Relaxed structures: MgO

In strained MgO, one O atom in 27 was replaced by N or P. All runs used one cell of 54 atoms, in which the atoms and the lattice normal to the strained plane relaxed.

MgO (I4/mmm), under +0.8% of biaxial strain in the (001) plane, relaxed in PBE:
{"group": "I4/mmm", "cell": {"a": 3.032, "c": 4.231}, "sites": [["Mg", "2a", 0, 0, 0], ["O", "2b", 0, 0, 0.5]]}

N substituting for O in MgO (I4/mmm), under +0.8% of biaxial strain in the (001) plane, 1 in 27, spin-polarized, relaxed in PBE:
{"group": "I4/mmm", "cell": {"a": 9.096, "c": 12.733}, "sites": [["Mg", "2b", 0, 0, 0.5], ["Mg", "4e", 0, 0, 0.1677], ["Mg", "8h", 0.1679, 0.1679, 0], ["Mg", "8j", 0, 0.3332, 0.5], ["Mg", "16m", 0.1666, 0.1666, 0.3334], ["Mg", "16n", 0, 0.3334, 0.1667], ["N", "2a", 0, 0, 0], ["O", "4e", 0, 0, 0.3335], ["O", "8h", 0.1665, 0.1665, 0.5], ["O", "8i", 0, 0.3349, 0], ["O", "16m", 0.1676, 0.1676, 0.1675], ["O", "16n", 0, 0.3333, 0.3334]]}

P substituting for O in MgO (I4/mmm), under +0.8% of biaxial strain in the (001) plane, 1 in 27, spin-polarized, relaxed in PBE:
{"group": "I4/mmm", "cell": {"a": 9.096, "c": 12.987}, "sites": [["Mg", "2a", 0, 0, 0], ["Mg", "4e", 0, 0, 0.3194], ["Mg", "8h", 0.1812, 0.1812, 0.5], ["Mg", "8i", 0, 0.3346, 0], ["Mg", "16m", 0.1673, 0.1673, 0.1676], ["Mg", "16n", 0, 0.333, 0.3335], ["O", "4e", 0, 0, 0.1645], ["O", "8h", 0.1639, 0.1639, 0], ["O", "8j", 0, 0.3396, 0.5], ["O", "16m", 0.1699, 0.1699, 0.33], ["O", "16n", 0, 0.3327, 0.1662], ["P", "2b", 0, 0, 0.5]]}
